Relaxed structures: Be2SnSiAs4

In Be2SnSiAs4, one Be atom in 10 (site 2 of 2) was replaced by Mg, Cu or Ga. All runs used one cell of 40 atoms, in which the atoms and the lattice relaxed.

Mg substituting for Be (site 2 of 2) in Be2SnSiAs4 (I-4), 1 in 10, relaxed in r2SCAN:
{"group": "I-4", "cell": {"a": 12.344, "c": 11.021}, "sites": [["As", "8g", 0.0363, 0.8324, 0.8707], ["As", "8g", 0.0473, 0.333, 0.6152], ["As", "8g", 0.0503, 0.3672, 0.1188], ["As", "8g", 0.0673, 0.8523, 0.3817], ["As", "8g", 0.233, 0.2455, 0.8845], ["Be", "2c", 0, 0.5, 0.25], ["Be", "8g", 0.1015, 0.2037, 0.7459], ["Be", "8g", 0.1027, 0.7015, 0.4991], ["Mg", "2a", 0, 0, 0], ["Si", "2b", 0, 0, 0.5], ["Si", "8g", 0.0992, 0.6946, 0.9998], ["Sn", "2d", 0, 0.5, 0.75], ["Sn", "8g", 0.1015, 0.2018, 0.253]]}

Mg substituting for Be (site 2 of 2) in Be2SnSiAs4 (I-4), 1 in 10, relaxed in PBEsol:
{"group": "I-4", "cell": {"a": 12.287, "c": 10.982}, "sites": [["As", "8g", 0.035, 0.8318, 0.8699], ["As", "8g", 0.0463, 0.3316, 0.6147], ["As", "8g", 0.0513, 0.3686, 0.1189], ["As", "8g", 0.0686, 0.8518, 0.3819], ["As", "8g", 0.2316, 0.2457, 0.8851], ["Be", "2c", 0, 0.5, 0.25], ["Be", "8g", 0.1023, 0.2041, 0.7455], ["Be", "8g", 0.1031, 0.7018, 0.4989], ["Mg", "2a", 0, 0, 0], ["Si", "2b", 0, 0, 0.5], ["Si", "8g", 0.0988, 0.6941, 0], ["Sn", "2d", 0, 0.5, 0.75], ["Sn", "8g", 0.1016, 0.2019, 0.2534]]}

Cu substituting for Be (site 2 of 2) in Be2SnSiAs4 (I-4), 1 in 10, relaxed in r2SCAN:
{"group": "I-4", "cell": {"a": 12.29, "c": 10.955}, "sites": [["As", "8g", 0.033, 0.8429, 0.8805], ["As", "8g", 0.0482, 0.3317, 0.6177], ["As", "8g", 0.0496, 0.3674, 0.1183], ["As", "8g", 0.067, 0.852, 0.3811], ["As", "8g", 0.2332, 0.2471, 0.8835], ["Be", "2c", 0, 0.5, 0.25], ["Be", "8g", 0.1009, 0.2011, 0.7497], ["Be", "8g", 0.1016, 0.7012, 0.4994], ["Cu", "2a", 0, 0, 0], ["Si", "2b", 0, 0, 0.5], ["Si", "8g", 0.0997, 0.697, 0.999], ["Sn", "2d", 0, 0.5, 0.75], ["Sn", "8g", 0.101, 0.1992, 0.2494]]}

Cu substituting for Be (site 2 of 2) in Be2SnSiAs4 (I-4), 1 in 10, relaxed in PBEsol:
{"group": "I-4", "cell": {"a": 12.22, "c": 10.928}, "sites": [["As", "8g", 0.031, 0.844, 0.8798], ["As", "8g", 0.0477, 0.3306, 0.6172], ["As", "8g", 0.0503, 0.3686, 0.1183], ["As", "8g", 0.0683, 0.8512, 0.3814], ["As", "8g", 0.2315, 0.2473, 0.8841], ["Be", "2c", 0, 0.5, 0.25], ["Be", "8g", 0.1013, 0.2014, 0.7489], ["Be", "8g", 0.1017, 0.701, 0.4993], ["Cu", "2a", 0, 0, 0], ["Si", "2b", 0, 0, 0.5], ["Si", "8g", 0.0992, 0.6974, 0.9987], ["Sn", "2d", 0, 0.5, 0.75], ["Sn", "8g", 0.1015, 0.1992, 0.2499]]}

Ga substituting for Be (site 2 of 2) in Be2SnSiAs4 (I-4), 1 in 10, relaxed in r2SCAN:
{"group": "I-4", "cell": {"a": 12.308, "c": 10.996}, "sites": [["As", "8g", 0.0349, 0.8387, 0.8741], ["As", "8g", 0.0493, 0.3693, 0.1171], ["As", "8g", 0.0502, 0.3319, 0.6169], ["As", "8g", 0.0687, 0.8517, 0.3836], ["As", "8g", 0.2315, 0.2476, 0.8832], ["Be", "2c", 0, 0.5, 0.25], ["Be", "8g", 0.1008, 0.7006, 0.5003], ["Be", "8g", 0.1029, 0.2012, 0.747], ["Ga", "2a", 0, 0, 0], ["Si", "2b", 0, 0, 0.5], ["Si", "8g", 0.1005, 0.6965, 0.0018], ["Sn", "2d", 0, 0.5, 0.75], ["Sn", "8g", 0.0989, 0.2035, 0.253]]}

Ga substituting for Be (site 2 of 2) in Be2SnSiAs4 (I-4), 1 in 10, relaxed in PBEsol:
{"group": "I-4", "cell": {"a": 12.239, "c": 10.972}, "sites": [["As", "8g", 0.034, 0.8384, 0.8733], ["As", "8g", 0.0493, 0.3305, 0.6166], ["As", "8g", 0.0501, 0.3708, 0.1169], ["As", "8g", 0.07, 0.8511, 0.384], ["As", "8g", 0.2302, 0.2481, 0.8836], ["Be", "2c", 0, 0.5, 0.25], ["Be", "8g", 0.1009, 0.7008, 0.5004], ["Be", "8g", 0.1032, 0.2013, 0.7469], ["Ga", "2a", 0, 0, 0], ["Si", "2b", 0, 0, 0.5], ["Si", "8g", 0.1004, 0.6962, 0.0019], ["Sn", "2d", 0, 0.5, 0.75], ["Sn", "8g", 0.0989, 0.2038, 0.2533]]}
